Relaxed structures: MgHgZn2Se4

In MgHgZn2Se4, a fraction x of the Se atoms was replaced by Te. Every composition used one cell of 8 atoms with 4 of these sites, and the atoms and the lattice relaxed.

MgHgZn2Se4 (I-42m), relaxed in HSE06 (VASP):
{"group": "I-42m", "cell": {"a": 5.843, "c": 11.888}, "sites": [["Hg", "2b", 0, 0, 0.5], ["Mg", "2a", 0, 0, 0], ["Se", "8i", 0.2424, 0.2424, 0.8658], ["Zn", "4d", 0, 0.5, 0.25]]}

MgHgZn2Se4 (I-42m), relaxed in PBEsol (VASP):
{"group": "I-42m", "cell": {"a": 5.788, "c": 11.858}, "sites": [["Hg", "2b", 0, 0, 0.5], ["Mg", "2a", 0, 0, 0], ["Se", "8i", 0.2431, 0.2431, 0.8645], ["Zn", "4d", 0, 0.5, 0.25]]}

MgHgZn2TeSe3 (Cm), relaxed in HSE06 (VASP):
{"group": "Cm", "cell": {"a": 8.397, "b": 8.454, "c": 7.36, "beta": 124.74}, "sites": [["Hg", "2a", 0.4947, 0, 0.0019], ["Mg", "2a", 0.0244, 0, 0.017], ["Se", "2a", 0.1066, 0, 0.7303], ["Se", "4b", 0.1316, 0.2448, 0.2673], ["Te", "2a", 0.1253, 0.5, 0.7322], ["Zn", "4b", 0.493, 0.2617, 0.4919]]}

MgHgZn2TeSe3 (Cm), relaxed in PBEsol (VASP):
{"group": "Cm", "cell": {"a": 8.306, "b": 8.38, "c": 7.318, "beta": 124.53}, "sites": [["Hg", "2a", 0.0074, 0.5, 0.0016], ["Mg", "2a", 0.4917, 0.5, 0.0182], ["Se", "2a", 0.1216, 0.5, 0.7267], ["Se", "4b", 0.1375, 0.246, 0.2696], ["Te", "2a", 0.1056, 0, 0.7301], ["Zn", "4b", 0.4994, 0.2386, 0.4921]]}

MgHgZn2Te2Se2 (C2), relaxed in HSE06 (VASP):
{"group": "C2", "cell": {"a": 13.739, "b": 6.06, "c": 6.073, "beta": 116.22}, "sites": [["Hg", "2b", 0, 0.4878, 0.5], ["Mg", "2a", 0, 0.0319, 0], ["Se", "4c", 0.1344, 0.2422, 0.888], ["Te", "4c", 0.1334, 0.7539, 0.3749], ["Zn", "4c", 0.2498, 0.994, 0.7739]]}

MgHgZn2Te2Se2 (C2), relaxed in PBEsol (VASP):
{"group": "C2", "cell": {"a": 13.659, "b": 5.999, "c": 6.012, "beta": 115.99}, "sites": [["Hg", "2b", 0, 0.5129, 0.5], ["Mg", "2a", 0, 0.9652, 0], ["Se", "4c", 0.136, 0.7574, 0.384], ["Te", "4c", 0.1343, 0.2468, 0.8931], ["Zn", "4c", 0.2498, 0.0067, 0.7263]]}

MgHgZn2Te3Se (Cm), relaxed in HSE06 (VASP):
{"group": "Cm", "cell": {"a": 8.763, "b": 8.722, "c": 7.647, "beta": 124.88}, "sites": [["Hg", "2a", 0.0051, 0.5, 0.9992], ["Mg", "2a", 0.4755, 0.5, 0.983], ["Se", "2a", 0.1188, 0.5, 0.7322], ["Te", "2a", 0.1137, 0, 0.7338], ["Te", "4b", 0.1363, 0.243, 0.2676], ["Zn", "4b", 0.0072, 0.2625, 0.5083]]}

MgHgZn2Te3Se (Cm), relaxed in PBEsol (VASP):
{"group": "Cm", "cell": {"a": 8.683, "b": 8.628, "c": 7.594, "beta": 124.72}, "sites": [["Hg", "2a", 0.0058, 0.5, 0.9992], ["Mg", "2a", 0.4739, 0.5, 0.9822], ["Se", "2a", 0.1156, 0.5, 0.7292], ["Te", "2a", 0.1138, 0, 0.7324], ["Te", "4b", 0.1381, 0.2432, 0.2703], ["Zn", "4b", 0.0074, 0.262, 0.5082]]}

MgHgZn2Te4 (I-42m), relaxed in HSE06 (VASP):
{"group": "I-42m", "cell": {"a": 6.296, "c": 12.774}, "sites": [["Hg", "2b", 0, 0, 0.5], ["Mg", "2a", 0, 0, 0], ["Te", "8i", 0.2465, 0.2465, 0.8666], ["Zn", "4d", 0, 0.5, 0.25]]}
